Relaxed structures: TiMo3N4

Biaxial strain was applied to TiMo3N4 in the (0001) plane. Positive strain is tensile. The atoms and the rest of the lattice relaxed, so that the only stress is the imposed one.

TiMo3N4 (P-6m2), -0.75% biaxial strain in the (0001) plane, relaxed in PBE (VASP):
{"group": "P-6m2", "cell": {"a": 2.835, "c": 11.383}, "sites": [["Mo", "1a", 0, 0, 0], ["Mo", "2g", 0, 0, 0.2543], ["N", "2h", "1/3", "2/3", 0.1196], ["N", "2i", "2/3", "1/3", 0.3774], ["Ti", "1b", 0, 0, 0.5]]}

TiMo3N4 (P-6m2), +0.75% biaxial strain in the (0001) plane, relaxed in PBE (VASP):
{"group": "P-6m2", "cell": {"a": 2.878, "c": 11.289}, "sites": [["Mo", "1a", 0, 0, 0], ["Mo", "2g", 0, 0, 0.2538], ["N", "2h", "1/3", "2/3", 0.1198], ["N", "2i", "2/3", "1/3", 0.3769], ["Ti", "1b", 0, 0, 0.5]]}

TiMo3N4 (P-6m2), +1.5% biaxial strain in the (0001) plane, relaxed in PBE (VASP):
{"group": "P-6m2", "cell": {"a": 2.899, "c": 11.245}, "sites": [["Mo", "1a", 0, 0, 0], ["Mo", "2g", 0, 0, 0.2536], ["N", "2h", "1/3", "2/3", 0.1199], ["N", "2i", "2/3", "1/3", 0.3766], ["Ti", "1b", 0, 0, 0.5]]}

TiMo3N4 (P-6m2), +1.5% biaxial strain in the (0001) plane, other dimensions held, relaxed in PBE (VASP):
{"group": "P-6m2", "cell": {"a": 2.899, "c": 11.336}, "sites": [["Mo", "1a", 0, 0, 0], ["Mo", "2g", 0, 0, 0.2537], ["N", "2h", "1/3", "2/3", 0.1194], ["N", "2i", "2/3", "1/3", 0.3764], ["Ti", "1b", 0, 0, 0.5]]}
